Computed properties of Ba2Rh2Zn (C2/c)

Ba2Rh2Zn was modelled from Ba2Rh2Zn (R-3m) by relaxing it anew from a structure of space group C2/c.

We optimised the atoms and lattice with plane-wave r2SCAN in VASP, keeping the symmetry. For comparison we relaxed it with PBEsol (VASP) and the machine-learned potential PET-MAD-S 1.6.

Computing times, on virtual CPUs of a shared Intel Xeon server
Method | k-points | One run
r2SCAN (VASP) | 7×7×4 | not given
r2SCAN (GPAW) | 7×7×4 | 6.4 min on 8 CPUs
PBEsol (VASP) | 7×7×4 | not given
mBEEF (VASP) | 7×7×4 | not given
PET-MAD-S 1.6 | n/a | under 1 s on 1 CPU
PBEsol+DMFT (w2dynamics) | 6×6×4 | not given
One run is the wall time to compute the 10-atom cell from scratch, at fixed geometry with those k-points, plus any analysis of its bands, orbitals and charges, which differs between methods. DMFT's k-points and times are for primitive cells, which can have fewer atoms, and one run covers its bands and all the iterations of its loop.

The density of states is a broadened average over interpolated bands, and can be 20% or more from the value at the Fermi level itself.

The crystal is monoclinic (C2/c). Its primitive cell in extended XYZ format, in Å:
10
Lattice="5.1555 -3.0365 -0.0159 5.1555 3.0365 -0.0159 -1.7803 0 7.8662" pbc="T T T"
Zn 4.71 0.527 1.951
Zn 3.82 -0.527 5.884
Rh 5.578 -0.817 4.013
Rh 2.953 0.817 3.821
Rh 2.063 -0.817 7.754
Rh 6.468 0.817 0.08
Ba 1.282 0.792 1.162
Ba 7.249 -0.792 6.672
Ba 8.139 0.792 2.739
Ba 0.392 -0.792 5.095

Formation energy (eV/atom): r2SCAN gives −0.313, PBEsol gives −0.244, PET-MAD-S 1.6 gives −0.355
Volume per atom (Å³): r2SCAN gives 24.61, PBEsol gives 23.53, PET-MAD-S 1.6 gives 24.38
Bulk modulus (GPa): PET-MAD-S 1.6 gives 59
Density of states at E_F (states/eV per atom): r2SCAN gives 0.38, PBEsol gives 0.42

It has no band gap in r2SCAN, and the states at the Fermi level are mainly Rh d. Dynamical mean-field theory (PBEsol+DMFT in w2dynamics; U = 4.5 eV and J = 0.67 eV on Rh d) describes the paramagnet at 600 K. Such results depend on U and J. The paramagnet is a Fermi liquid. It has a mass enhancement of 1.1 and no large unscreened d moment.

At 0 K, PET-MAD-S 1.6 finds no imaginary vibration in a supercell of 80 atoms. In r2SCAN another structure, of space group R-3m, lies 24 meV/atom lower.